Relaxed structures: AlGaTe5

In AlGaTe5, every Te atom was replaced by S or Se. Each began in the structure of AlGaTe5, and the atoms and the lattice relaxed within its symmetry.

AlGaTe5 (I-4), relaxed in LDA+SOC (VASP):
{"group": "I-4", "cell": {"a": 7.822, "c": 6.771}, "sites": [["Al", "2c", 0, 0.5, 0.25], ["Ga", "2d", 0, 0.5, 0.75], ["Te", "2a", 0, 0, 0], ["Te", "8g", 0.1688, 0.6961, 0.501]]}

AlGaTe5 (I-4), relaxed in rSCAN (GPAW):
{"group": "I-4", "cell": {"a": 8.168, "c": 6.905}, "sites": [["Al", "2c", 0, 0.5, 0.25], ["Ga", "2d", 0, 0.5, 0.75], ["Te", "2a", 0, 0, 0], ["Te", "8g", 0.1721, 0.6752, 0.5002]]}

AlGaTe5 (I-4), relaxed in TM (VASP):
{"group": "I-4", "cell": {"a": 7.894, "c": 6.784}, "sites": [["Al", "2c", 0, 0.5, 0.25], ["Ga", "2d", 0, 0.5, 0.75], ["Te", "2a", 0, 0, 0], ["Te", "8g", 0.1699, 0.6923, 0.5]]}

AlGaTe5 (I-4), relaxed in vdW-DF-C09 (SIESTA):
{"group": "I-4", "cell": {"a": 7.923, "c": 6.88}, "sites": [["Al", "2c", 0, 0.5, 0.25], ["Ga", "2d", 0, 0.5, 0.75], ["Te", "2a", 0, 0, 0], ["Te", "8g", 0.1675, 0.6976, 0.4994]]}

AlGaS5 (I-4), unstable to distortion according to a learned potential, relaxed in PBEsol (our DFT code):
{"group": "I-4", "cell": {"a": 6.766, "c": 6.135}, "sites": [["Al", "2c", 0, 0.5, 0.25], ["Ga", "2d", 0, 0.5, 0.75], ["S", "2a", 0, 0, 0], ["S", "8g", 0.1684, 0.3126, 0.001]]}

AlGaS5 (I-4), unstable to distortion according to a learned potential, relaxed in TM (VASP):
{"group": "I-4", "cell": {"a": 6.737, "c": 6.113}, "sites": [["Al", "2c", 0, 0.5, 0.25], ["Ga", "2d", 0, 0.5, 0.75], ["S", "2a", 0, 0, 0], ["S", "8g", 0.173, 0.3156, 0.002]]}

AlGaS5 (I-4), unstable to distortion according to a learned potential, relaxed in HSE06 (our DFT code):
{"group": "I-4", "cell": {"a": 6.961, "c": 6.166}, "sites": [["Al", "2c", 0, 0.5, 0.25], ["Ga", "2d", 0, 0.5, 0.75], ["S", "2a", 0, 0, 0], ["S", "8g", 0.1518, 0.3104, 0.002]]}

AlGaSe5 (I-4), relaxed in PBEsol (our DFT code):
{"group": "I-4", "cell": {"a": 7.213, "c": 6.393}, "sites": [["Al", "2c", 0, 0.5, 0.25], ["Ga", "2d", 0, 0.5, 0.75], ["Se", "2a", 0, 0, 0], ["Se", "8g", 0.1794, 0.3204, 0.0006]]}

AlGaSe5 (I-4), relaxed in LDA+SOC (VASP):
{"group": "I-4", "cell": {"a": 7.12, "c": 6.342}, "sites": [["Al", "2c", 0, 0.5, 0.25], ["Ga", "2d", 0, 0.5, 0.75], ["Se", "2a", 0, 0, 0], ["Se", "8g", 0.1781, 0.684, 0.5]]}

AlGaSe5 (I-4), relaxed in rSCAN (GPAW):
{"group": "I-4", "cell": {"a": 7.415, "c": 6.419}, "sites": [["Al", "2c", 0, 0.5, 0.25], ["Ga", "2d", 0, 0.5, 0.75], ["Se", "2a", 0, 0, 0], ["Se", "8g", 0.1661, 0.3196, 0.0017]]}

AlGaSe5 (I-4), relaxed in TM (VASP):
{"group": "I-4", "cell": {"a": 7.193, "c": 6.373}, "sites": [["Al", "2c", 0, 0.5, 0.25], ["Ga", "2d", 0, 0.5, 0.75], ["Se", "2a", 0, 0, 0], ["Se", "8g", 0.1775, 0.6818, 0.4986]]}

AlGaSe5 (I-4), relaxed in HSE06 (our DFT code):
{"group": "I-4", "cell": {"a": 7.432, "c": 6.432}, "sites": [["Al", "2c", 0, 0.5, 0.25], ["Ga", "2d", 0, 0.5, 0.75], ["Se", "2a", 0, 0, 0], ["Se", "8g", 0.1622, 0.3175, 0.0014]]}

AlGaSe5 (I-4), relaxed in vdW-DF-C09 (SIESTA):
{"group": "I-4", "cell": {"a": 7.234, "c": 6.462}, "sites": [["Al", "2c", 0, 0.5, 0.25], ["Ga", "2d", 0, 0.5, 0.75], ["Se", "2a", 0, 0, 0], ["Se", "8g", 0.1751, 0.6866, 0.4984]]}
